Rb2LiInBr2Cl4 (P-1)

This crystal was modelled from Na2LiInBr6 (R3) by replacing 66.7% of the Br by Cl in an ordered pattern, then replacing Na by Rb.

Structure relaxed by r2SCAN in our DFT code. Also run on that structure: the hybrid HSE06 (our DFT code). Relaxed separately: PBEsol (our DFT code) and the machine-learned potential MACE-MPA-0.

Computing times, on virtual CPUs of a shared AMD EPYC server
Method | k-points | One run
r2SCAN (our DFT code) | 5×4×5 | 95 s on 1 CPU
PBEsol (our DFT code) | 5×4×5 | 61 s on 1 CPU
r2SCAN+D4 (our DFT code) | 5×4×5 | 66 s on 1 CPU
HSE06 (our DFT code) | 3×3×3 | 58 s on 1 CPU
r2SCAN0 (our DFT code) | 3×3×3 | 61 s on 2 CPUs
HSE06+BSE (VASP) | 4×4×4 | not given
MACE-MPA-0 | n/a | under 1 s on 1 CPU
One run is the wall time to compute the 10-atom cell from scratch, at fixed geometry with those k-points, plus any analysis of its bands, orbitals and charges, which differs between methods. The time of a method with +BSE in its name includes its semilocal bands and screening, but not the run whose gap it borrows.

An atom moved by 2.2 Å as the cell relaxed, so its bonds may not be those that it was built with. The cell's proportions changed by 72% as it relaxed. The formation energy's elemental references include the Br2 molecule.

data_Rb2LiInBr2Cl4
_symmetry_space_group_name_H-M 'P-1'
_symmetry_Int_Tables_number 2
_cell_length_a 6.406
_cell_length_b 7.255
_cell_length_c 7.284
_cell_angle_alpha 60.65
_cell_angle_beta 85.61
_cell_angle_gamma 80.84
loop_
_atom_site_label
_atom_site_fract_x
_atom_site_fract_y
_atom_site_fract_z
Li1 0.5 0 0
Rb1 0.2475 0.3245 0.3401
Cl1 0.7031 0.1628 0.151
Cl2 0.1971 0.3156 0.8627
Br1 0.232 0.8198 0.3526
In1 0 0 0

Property | r2SCAN | HSE06 | PBEsol | MACE-MPA-0
Band gap (eV) | 3.75 | 4.43 | 3.13 | n/a
Formation energy (eV/atom) | −1.851 | n/a | −1.636 | −1.674
Volume per atom (Å³) | 29.13 | n/a | 28.41 | 31.31
Mean static permittivity | 8.3 | n/a | 9.2 | n/a
Bulk modulus (GPa) | n/a | n/a | 12 | 9
Harmonic-mean electron mass (m_e) | 0.686 | n/a | 0.602 | n/a

In r2SCAN the gap is direct; the valence edge is mainly Br p and Cl p. Excitons were added by the Bethe-Salpeter equation (HSE06+BSE, in VASP), on r2SCAN bands moved rigidly to the gap of HSE06. In tests, such excitons' binding energies lay 10 to 90% above those of published calculations. The ions are held still. In a polar crystal their screening weakens the real binding, at times severalfold if it is well under 1 eV. The equation's k-mesh and limited bands can put its refractive index 5% off, or 10% near the absorption edge. HSE06's gap is often 1 to 3 eV too narrow in a wide-gap crystal, and about 1 eV in a thin film, which puts the excitons too low by as much, and an index up to 15% too high. In HSE06+BSE, the lowest direct exciton's binding energy is 1.39 eV, the lowest bright exciton's energy is 3.29 eV and the mean refractive index at 589 nm is 1.86. The binding energy counts from the smallest direct gap, and that exciton is dark or weak.

At 0 K, r2SCAN finds no imaginary vibration at the zone centre.